Relaxed structures: Li

In pure Li, one Li atom in 36 was replaced by Zn or Ga. All runs used one cell of 36 atoms, in which the atoms and the lattice relaxed.

Zn substituting for Li in Li (P63/mmc), 1 in 36, relaxed in PBE (GPAW):
{"group": "P-6m2", "cell": {"a": 9.113, "c": 9.898}, "sites": [["Li", "1b", 0, 0, 0.5], ["Li", "1c", "1/3", "2/3", 0], ["Li", "1d", "1/3", "2/3", 0.5], ["Li", "1e", "2/3", "1/3", 0], ["Li", "1f", "2/3", "1/3", 0.5], ["Li", "6l", 0.3253, 0.0015, 0], ["Li", "6m", 0.002, 0.3331, 0.5], ["Li", "6n", 0.1074, 0.2147, 0.2406], ["Li", "6n", 0.1101, 0.5551, 0.2487], ["Li", "6n", 0.4452, 0.2226, 0.2523], ["Zn", "1a", 0, 0, 0]]}

Ga substituting for Li in Li (P63/mmc), 1 in 36, relaxed in PBE (GPAW):
{"group": "P-6m2", "cell": {"a": 9.087, "c": 9.914}, "sites": [["Ga", "1a", 0, 0, 0], ["Li", "1b", 0, 0, 0.5], ["Li", "1c", "1/3", "2/3", 0], ["Li", "1d", "1/3", "2/3", 0.5], ["Li", "1e", "2/3", "1/3", 0], ["Li", "1f", "2/3", "1/3", 0.5], ["Li", "6l", 0.3247, 0.0013, 0], ["Li", "6m", 0.0025, 0.3323, 0.5], ["Li", "6n", 0.1069, 0.2138, 0.2393], ["Li", "6n", 0.11, 0.555, 0.2497], ["Li", "6n", 0.4452, 0.2226, 0.2526]]}
